Crystal record: HfZrSnTe6 (P3m1)

This crystal was built from HfZrSnS6 (P3m1; itself made from HfS2 by substitution) by replacing S by Te.

Structure relaxed by PBE+D3(BJ) in the program VASP.

Computing times, on virtual CPUs of a shared server
Method | k-points | One run
PBE+D3(BJ) (VASP) | 9×9×2 | 4.7 min on 2 CPUs
One run is the wall time to compute the 9-atom cell from scratch, at fixed geometry with those k-points, plus any analysis of its bands, orbitals and charges, which differs between methods.

The density of states is a broadened average over interpolated bands, and can be 20% or more from the value at the Fermi level itself.

data_HfZrSnTe6
_symmetry_space_group_name_H-M 'P3m1'
_symmetry_Int_Tables_number 156
_cell_length_a 3.958
_cell_length_b 3.958
_cell_length_c 19.614
_cell_angle_alpha 90
_cell_angle_beta 90
_cell_angle_gamma 120
loop_
_atom_site_label
_atom_site_fract_x
_atom_site_fract_y
_atom_site_fract_z
Te1 0.6667 0.3333 0.7547
Te2 0.3333 0.6667 0.9075
Te3 0.6667 0.3333 0.4254
Te4 0.3333 0.6667 0.5753
Te5 0.6667 0.3333 0.094
Te6 0.3333 0.6667 0.2431
Zr1 0 0 0.3343
Sn1 0 0 0.0008
Hf1 0 0 0.6649

Property | PBE+D3(BJ)
Formation energy (eV/atom) | −0.590
Volume per atom (Å³) | 29.57
Density of states at E_F (states/eV per atom) | 0.35

It has no band gap in PBE+D3(BJ).